Trigonal Ga2InB3Sb6 from first principles

Ga2InB3Sb6 was modelled from Ga2AlB3N6 (P3m1; itself made from BN by substitution) by replacing N by P, then replacing Al by In, then replacing P by Sb.

How was it computed?
We optimised the atoms and lattice with plane-wave rev-vdW-DF2 in VASP, keeping the symmetry.

Computing times, on virtual CPUs of a shared server
Method | k-points | One run
rev-vdW-DF2 (VASP) | 9×9×1 | 3.7 min on 6 CPUs
r2SCAN+rVV10 (VASP) | 9×9×1 | 12 min on 4 CPUs
One run is the wall time to compute the 12-atom cell from scratch, at fixed geometry with those k-points, plus any analysis of its bands, orbitals and charges, which differs between methods.

An atom moved by 1.0 Å as the cell relaxed, so its bonds may not be those that it was built with. A machine-learned potential finds that this structure, once disturbed, distorts and gains at least 51 meV per atom. The density of states is a broadened average over interpolated bands, and can be 20% or more from the value at the Fermi level itself.

Where are the atoms?
The crystal is trigonal (P3m1). Its primitive cell in POSCAR format:
Ga2InB3Sb6
1.0
3.7529 0 0
-1.8765 3.2501 0
0 0 21.572
B Sb In Ga
3 6 1 2
Direct
0 0 0.1918
0 0 0.1147
0 0 0.9105
0.6667 0.3333 0.0731
0.3333 0.6667 0.2335
0.6667 0.3333 0.3463
0.3333 0.6667 0.5493
0.6667 0.3333 0.7336
0.3333 0.6667 0.9458
0 0 0.4473
0 0 0.6393
0 0 0.8149

What is known of its stability?
In rev-vdW-DF2 it is unstable against its elements.

What does the calculation predict?
Property | rev-vdW-DF2
Formation energy (eV/atom) | 0.308
Volume per atom (Å³) | 21.93
Density of states within 0.4 eV of E_F (states/eV per atom) | 0.43

It has no band gap in rev-vdW-DF2.